Relaxed structures: CaCu5

One point defect at a time was put into CaCu5: Ca vacancy; Cu vacancy (8-fold site). The perfect cell has 36 atoms. Its lattice was held, and the atoms relaxed.

A neutral Ca vacancy in CaCu5 (P6/mmm), 36-atom cell, relaxed in PBEsol (Quantum ESPRESSO):
{"group": "P6/mmm", "cell": {"a": 8.689, "c": 7.965}, "sites": [["Ca", "1b", 0, 0, 0.5], ["Ca", "2c", "1/3", "2/3", 0], ["Ca", "2d", "1/3", "2/3", 0.5], ["Cu", "6i", 0, 0.5, 0.239], ["Cu", "6j", 0, 0.3063, 0], ["Cu", "6k", 0, 0.3389, 0.5], ["Cu", "12o", 0.168, 0.336, 0.2544]]}

A neutral Cu vacancy (8-fold site) in CaCu5 (P6/mmm), 36-atom cell, relaxed in PBEsol (Quantum ESPRESSO):
{"group": "Cmmm", "cell": {"a": 8.689, "b": 15.05, "c": 7.965}, "sites": [["Ca", "4k", 0, 0, 0.2495], ["Ca", "8n", 0, 0.3334, 0.2488], ["Cu", "2c", 0, 0.5, 0.5], ["Cu", "4e", 0.25, 0.25, 0], ["Cu", "4f", 0.25, 0.25, 0.5], ["Cu", "4i", 0, 0.1688, 0], ["Cu", "4j", 0, 0.1657, 0.5], ["Cu", "8o", 0.1668, 0.5, 0.2467], ["Cu", "8p", 0.2464, 0.0819, 0], ["Cu", "8q", 0.2474, 0.4164, 0.5], ["Cu", "16r", 0.1674, 0.1664, 0.25]]}
